Trigonal CsKBiF6 from first principles

CsKBiF6 was modelled from Cs2BiF6 (P-3m1) by replacing 50% of the Cs by K in an ordered pattern.

How was it computed?
The geometry is from r2SCAN (our DFT code, 500 eV cutoff) under symmetry constraints. Values from the hybrid HSE06 (our DFT code), the machine-learned potential SevenNet-0 and mBEEF (VASP) follow a separate relaxation.

Computing times, on virtual CPUs of a shared AMD EPYC server
Method | k-points | One run
r2SCAN (our DFT code) | 6×6×7 | 52 s on 1 CPU
r2SCAN+D3(BJ) (GPAW) | 6×6×7 | not given
mBEEF (VASP) | 6×6×7 | not given
HSE06 (our DFT code) | 6×6×7 | 48 s on 6 CPUs
SevenNet-0 | n/a | under 1 s on 1 CPU
One run is the wall time to compute the 9-atom cell from scratch, at fixed geometry with those k-points, plus any analysis of its bands, orbitals and charges, which differs between methods.

HSE06 tends to make a metal's bands too wide and its moments too large, so a GGA is often nearer to measurement. mBEEF is a meta-GGA that was fitted to molecules, solids and adsorption together. The density of states is a broadened average over interpolated bands, and can be 20% or more from the value at the Fermi level itself. A review of the runs doubts the density of states, as the average over energy may be far from the value at the Fermi level itself, and can even change the other way.

Where are the atoms?
{"space_group": "P3m1 (No. 156)", "abc_angstrom": [6.4, 6.4, 4.64], "angles": [90, 90, 120], "sites": [["F", "3d", 0.1775, 0.355, 0.7718], ["F", "3d", 0.3046, 0.1523, 0.2397], ["K", "1b", 0.3333, 0.6667, 0.2861], ["Cs", "1c", 0.6667, 0.3333, 0.7148], ["Bi", "1a", 0, 0, 0.9644]]}

What does the calculation predict?
Property | r2SCAN | HSE06 | SevenNet-0 | mBEEF
Formation energy (eV/atom) | −2.610 | −2.432 | −2.463 | −2.600
Volume per atom (Å³) | 18.29 | 19.67 | 20.44 | 19.12
Density of states within 0.4 eV of E_F (states/eV per atom) | 0.29 | 0.29 | n/a | 0.30

It has no band gap in r2SCAN, and the states at the Fermi level are mainly F p and Bi s. It has none in HSE06 either. LDA in the program VASP disagrees on the volume per atom, giving 16.45 Å³. The hybrid N12-SX in the program VASP has no result, as it failed a test of convergence.

What is known of its stability?
At 0 K, r2SCAN finds no imaginary vibration at the zone centre, though PBEsol in our DFT code finds it unstable, with imaginary vibration at the zone centre (down to 32i cm⁻¹).